PrNi2Bi2 (P4/nmm)

The starting structure is Materials Project mp-1080179.

Method
VASP relaxed the atoms and the lattice in PBE, with PBE PAW potentials (Ni_pv, Pr_3, Bi), a 520 eV cutoff, Gaussian smearing of 0.1 eV and 6×6×3 k-points along the computed cell's own vectors. The spins are collinear and spin–orbit coupling is left out, so no moment has an orbital part. An atom's moment is the part within a sphere round it, so the atoms' moments needn't add up to the cell's.

Computing times, on virtual CPUs of a shared Intel Xeon server
Method | k-points | Work | Runs | Total CPU time
PBE (VASP) | 6×6×3 | 1 cell of 10 atoms, relaxed | 5 | 1.7 h
A total includes any relaxation, mostly from another method's geometry, and further runs for band edges, spin states, other properties or references, whose cells and meshes can differ.

A machine-learned potential finds that the relaxed structure, once disturbed, distorts and gains about 6 meV per atom or more. The 4f electrons of Pr are frozen in the core, as in Pr³⁺, so no computed moment includes theirs. By Hund's rules the free ion has 3.2 μB, from spin and orbit together, and a crystal's field can lower that. The PBE formation energy is against the pure elements, each relaxed by the same method, and has no fitted corrections. In a test on known compounds, such values lay typically 0.05 eV per atom from measured enthalpies, and over 0.18 in one case of ten. It doesn't show whether the crystal is stable against other compounds.

Structure
The crystal is tetragonal, P4/nmm (No. 129, origin choice 1), with a = 4.658 Å, c = 10.224 Å. These and the sites are of the conventional cell, and the computed one has 10 atoms.

Element | Site | Position | Spin moment in PBE, without the 4f electrons of Pr (μB)
Ni | 2a | 0, 0, 0 | 0.00
Ni | 2c | 1/2, 0, 0.3748 | 0.00
Pr | 2c | 0, 1/2, 0.2306 | 0.00
Bi | 2b | 0, 0, 1/2 | 0.00
Bi | 2c | 1/2, 0, 0.1247 | 0.00

Results
Net spin moment of the 10-atom cell, without the 4f electrons of Pr: PBE gives 0.00 μB
Formation energy: PBE gives −0.340 eV/atom
Volume: PBE gives 22.18 Å³ per atom

In PBE the state given has no atom with a moment of 0.1 μB or more, and no gap or one of under 0.1 eV. Its spins started with sizes of 1.5 μB on Ni. The crystal was first relaxed from a start with parallel spins, and two other patterns of signs were then tried at that geometry. Both ended with much the same moments as the first. An order that wasn't tried may lie lower. The relaxation kept the symmetry of the atoms and their starting spins. Any distortions of under 0.02 Å were then averaged out.